Relaxed structures: Mg2Pb3

Shear strain was applied to Mg2Pb3 between [0001] and [11-20]. The strain is the decrease of the right angle between them, in hundredths of a radian. Indices refer to the conventional cell of the ordered crystal (R-3m). On the cubic axes of the simpler crystal in which Mg and Pb aren't told apart, [0001] is of the type <111> and [11-20] is of the type <110>. Only the atoms relaxed in the strained cells.

Mg2Pb3 (R-3m), relaxed in PBEsol (our DFT code):
{"group": "R-3m", "cell": {"a": 3.481, "c": 38.254}, "sites": [["Mg", "6c", 0, 0, 0.3975], ["Pb", "3a", 0, 0, 0], ["Pb", "6c", 0, 0, 0.2041]]}

Mg2Pb3 (R-3m), relaxed in r2SCAN (our DFT code):
{"group": "R-3m", "cell": {"a": 3.513, "c": 38.4}, "sites": [["Mg", "6c", 0, 0, 0.3968], ["Pb", "3a", 0, 0, 0], ["Pb", "6c", 0, 0, 0.2053]]}

Mg2Pb3 (R-3m), relaxed in HSE06 (our DFT code):
{"group": "R-3m", "cell": {"a": 3.517, "c": 38.354}, "sites": [["Mg", "6c", 0, 0, 0.3967], ["Pb", "3a", 0, 0, 0], ["Pb", "6c", 0, 0, 0.2041]]}

Mg2Pb3 (R-3m), relaxed in LDA (CP2K):
{"group": "R-3m", "cell": {"a": 3.443, "c": 37.779}, "sites": [["Mg", "6c", 0, 0, 0.3975], ["Pb", "3a", 0, 0, 0], ["Pb", "6c", 0, 0, 0.2038]]}

Mg2Pb3 (R-3m), +1.2% shear strain between [0001] and [11-20], relaxed in PBEsol (our DFT code):
{"group": "P-1", "cell": {"a": 3.482, "b": 3.482, "c": 12.886, "alpha": 89.66, "beta": 82.58, "gamma": 60.0}, "sites": [["Mg", "2i", 0.2098, 0.393, 0.1923], ["Pb", "1a", 0, 0, 0], ["Pb", "2i", 0.4223, 0.7823, 0.3874]]}

Mg2Pb3 (R-3m), +1.2% shear strain between [0001] and [11-20], relaxed in r2SCAN (our DFT code):
{"group": "P-1", "cell": {"a": 3.513, "b": 3.513, "c": 12.939, "alpha": 89.66, "beta": 82.54, "gamma": 60.0}, "sites": [["Mg", "2i", 0.2219, 0.3813, 0.1903], ["Pb", "1a", 0, 0, 0], ["Pb", "2i", 0.4461, 0.7586, 0.3835]]}

Mg2Pb3 (R-3m), +2.4% shear strain between [0001] and [11-20], relaxed in PBEsol (our DFT code):
{"group": "P-1", "cell": {"a": 3.482, "b": 3.482, "c": 12.866, "alpha": 89.32, "beta": 82.91, "gamma": 60.0}, "sites": [["Mg", "2i", 0.2175, 0.3872, 0.1921], ["Pb", "1a", 0, 0, 0], ["Pb", "2i", 0.4398, 0.7695, 0.387]]}

Mg2Pb3 (R-3m), +2.4% shear strain between [0001] and [11-20], relaxed in r2SCAN (our DFT code):
{"group": "P-1", "cell": {"a": 3.513, "b": 3.513, "c": 12.919, "alpha": 89.32, "beta": 82.87, "gamma": 60.0}, "sites": [["Mg", "2i", 0.2309, 0.3739, 0.19], ["Pb", "1a", 0, 0, 0], ["Pb", "2i", 0.4662, 0.7405, 0.3829]]}

Mg2Pb3 (R-3m), +3.6% shear strain between [0001] and [11-20], relaxed in PBEsol (our DFT code):
{"group": "P-1", "cell": {"a": 3.482, "b": 3.482, "c": 12.846, "alpha": 88.98, "beta": 83.24, "gamma": 60.01}, "sites": [["Mg", "2i", 0.2255, 0.3827, 0.1918], ["Pb", "1a", 0, 0, 0], ["Pb", "2i", 0.4572, 0.7591, 0.3865]]}

Mg2Pb3 (R-3m), +3.6% shear strain between [0001] and [11-20], relaxed in r2SCAN (our DFT code):
{"group": "P-1", "cell": {"a": 3.513, "b": 3.513, "c": 12.899, "alpha": 88.98, "beta": 83.2, "gamma": 60.01}, "sites": [["Mg", "2i", 0.2382, 0.3603, 0.1895], ["Pb", "1a", 0, 0, 0], ["Pb", "2i", 0.481, 0.7137, 0.3818]]}

Mg2Pb3 (R-3m), +3.6% shear strain between [0001] and [11-20], relaxed in HSE06 (our DFT code):
{"group": "P-1", "cell": {"a": 3.515, "b": 3.515, "c": 12.893, "alpha": 83.2, "beta": 88.98, "gamma": 60.01}, "sites": [["Mg", "2i", 0.3496, 0.2406, 0.1887], ["Pb", "1a", 0, 0, 0], ["Pb", "2i", 0.3163, 0.5133, 0.6161]]}
